Relaxed structures: W3MoSe8

One point defect at a time was put into W3MoSe8: Se vacancy (site 2 of 4); Se vacancy (site 4 of 4). The perfect cell has 24 atoms. Its lattice was held, and the atoms relaxed.

A neutral Se vacancy (site 2 of 4) in W3MoSe8 (Imm2), 24-atom cell, relaxed in rVV10:
23
Lattice="-6.7064 0 0 3.3532 0 -5.8087 -1.6766 -13.1712 -2.9044" pbc="T T T"
Se -3.353 -11.461 -7.749
Se 0 -11.462 -7.745
Mo -5.03 -13.153 -6.782
Mo -1.677 -13.155 -6.783
Se -1.674 -8.289 -6.779
Se 1.674 -8.289 -6.779
Se -1.707 -4.942 -6.76
Se 1.707 -4.942 -6.76
Se -5.034 -11.464 -4.838
Se -1.673 -11.465 -4.838
W -5.121 -6.602 -4.789
W -1.585 -6.601 -4.788
Se -1.678 -1.678 -4.839
Se 1.677 -1.675 -4.841
W -6.706 -13.159 -3.865
W -3.354 -13.154 -3.866
Se -3.353 -8.289 -3.87
Se -3.353 -4.942 -3.908
Se 0 -4.829 -3.873
W -6.706 -6.601 -2.042
W -3.353 -6.61 -1.937
Se -3.352 -1.676 -1.937
Se -0.001 -1.675 -1.935

A neutral Se vacancy (site 4 of 4) in W3MoSe8 (Imm2), 24-atom cell, relaxed in rVV10:
23
Lattice="-6.7064 0 0 3.3532 0 -5.8087 -1.6766 -13.1712 -2.9044" pbc="T T T"
Se -3.353 -11.457 -7.746
Se 0 -11.518 -7.713
Se -1.676 -8.267 -6.777
Se 1.676 -8.265 -6.776
Se -1.677 -4.874 -6.772
Se 1.677 -4.874 -6.776
Se -5.054 -11.519 -4.861
Se -1.652 -11.519 -4.861
Se 1.676 -1.71 -4.851
W -5.03 -6.569 -4.839
W -1.677 -6.574 -4.839
Se -3.354 -8.269 -3.87
Se 0.001 -8.268 -3.871
Se -3.35 -4.874 -3.873
Se -0.003 -4.874 -3.873
Mo -3.294 -0.016 -3.923
Mo -0.059 -0.016 -3.923
W -6.706 -6.569 -1.935
W -3.354 -6.569 -1.935
Se -3.354 -1.696 -1.926
Se 0.001 -1.695 -1.926
W -1.677 -0.022 -0.956
W -5.03 -0.004 -0.894
